Au3In2Ga4 (P-3m1)

The starting structure is that of AuGa2 (Fm-3m), with 1/3 of the Ga replaced by In in one ordered arrangement.

Method
We optimised the atoms and lattice with plane-wave PBEsol in GPAW, keeping the symmetry. For comparison we relaxed it with the machine-learned potential MACE-MPA-0.

Computing times, on virtual CPUs of a shared server
Method | k-points | One run
PBEsol (GPAW) | 8×8×3 | 96 s on 2 CPUs
MACE-MPA-0 | n/a | under 1 s on 1 CPU
One run is the wall time to compute the 9-atom cell from scratch, at fixed geometry with those k-points, plus any analysis of its bands, orbitals and charges, which differs between methods.

The density of states is a broadened average over interpolated bands, and can be 20% or more from the value at the Fermi level itself.

Structure
data_Au3In2Ga4
_symmetry_space_group_name_H-M 'P-3m1'
_symmetry_Int_Tables_number 164
_cell_length_a 4.431
_cell_length_b 4.431
_cell_length_c 10.781
_cell_angle_alpha 90
_cell_angle_beta 90
_cell_angle_gamma 120
loop_
_atom_site_label
_atom_site_fract_x
_atom_site_fract_y
_atom_site_fract_z
Ga1 0 0 0.2436
Ga2 0.3333 0.6667 0.0726
In1 0.6667 0.3333 0.4155
Au1 0.3333 0.6667 0.3155
Au2 0 0 0

Properties
Property | Method and value
Formation energy (eV/atom) | PBEsol gives −0.261, MACE-MPA-0 gives −0.229
Volume per atom (Å³) | PBEsol gives 20.37, MACE-MPA-0 gives 21.61
Bulk modulus (GPa) | MACE-MPA-0 gives 61
Density of states at E_F (states/eV per atom) | PBEsol gives 0.32

It has no band gap in PBEsol.

Stability
At 0 K, MACE-MPA-0 finds no imaginary vibration in a supercell of 36 atoms.